Relaxed structures: Ga2PSb

One point defect at a time was put into Ga2PSb: P-on-Ga antisite (next to 1 P and 3 Sb); Ga-on-P antisite; H interstitial. The perfect cell has 28 atoms. Its lattice was held, and the atoms relaxed.

A neutral P-on-Ga antisite (next to 1 P and 3 Sb) in Ga2PSb (R3m), 28-atom cell, relaxed in PBE:
{"group": "R3", "cell": {"a": 10.969, "c": 20.389}, "sites": [["Ga", "3a", 0, 0, 0.509], ["Ga", "9b", 0.0486, 0.2381, 0.1769], ["Ga", "9b", 0.056, 0.2415, 0.6592], ["Ga", "9b", 0.1415, 0.7145, 0.5061], ["Ga", "9b", 0.1444, 0.7187, 0.9917], ["P", "3a", 0, 0, 0.8645], ["P", "3a", 0, 0, 0.9868], ["P", "9b", 0.0499, 0.2384, 0.5426], ["P", "9b", 0.144, 0.7162, 0.8751], ["Sb", "3a", 0, 0, 0.3763], ["Sb", "9b", 0.0445, 0.2297, 0.0444], ["Sb", "9b", 0.1458, 0.7224, 0.3752]]}

A neutral Ga-on-P antisite in Ga2PSb (R3m), 28-atom cell, relaxed in PBE:
{"group": "R3", "cell": {"a": 10.969, "c": 20.389}, "sites": [["Ga", "3a", 0, 0, 0.5087], ["Ga", "3a", 0, 0, 0.8717], ["Ga", "3a", 0, 0, 0.9936], ["Ga", "9b", 0.0448, 0.2378, 0.1744], ["Ga", "9b", 0.0463, 0.2345, 0.6581], ["Ga", "9b", 0.1408, 0.7162, 0.511], ["Ga", "9b", 0.1437, 0.7138, 0.9888], ["P", "9b", 0.0452, 0.2339, 0.5417], ["P", "9b", 0.1418, 0.7093, 0.8728], ["Sb", "3a", 0, 0, 0.3764], ["Sb", "9b", 0.0479, 0.2406, 0.0424], ["Sb", "9b", 0.1398, 0.7147, 0.3774]]}

A neutral H interstitial in Ga2PSb (R3m), 28-atom cell, relaxed in PBE:
29
Lattice="-2.073 5.9843 -6.7964 -6.2191 1.1969 6.7964 4.1461 4.7875 6.7964" pbc="T T T"
P -2.519 6.244 -4.397
H -1.308 5.549 -3.863
Sb -4.162 4.811 -0.892
Sb -2.111 8.386 -0.883
Sb 0.007 4.783 -0.826
Ga -0.076 0.051 0.058
Ga -2.101 3.604 0.135
Ga -0.02 7.207 0.124
Ga -4.168 7.184 0.162
P -2.139 3.669 2.518
P -4.07 7.202 2.541
P 0.014 7.204 2.502
Ga -0.111 2.547 3.239
Ga -2.036 6.029 3.228
Ga 2.062 6.002 3.22
Ga -0.169 9.567 3.225
Ga -4.128 2.348 3.253
Ga -5.864 5.776 3.337
Ga -4.2 9.582 3.284
Sb -4.159 2.412 5.947
Sb -2.103 5.997 5.916
Sb 1.992 6.015 5.884
Sb -4.139 9.582 5.965
Ga -0.049 4.787 6.944
Ga -4.143 4.794 6.991
Ga -2.05 8.377 6.959
P -0.092 4.766 9.323
P -2.017 8.292 9.338
P -4.184 4.795 9.361
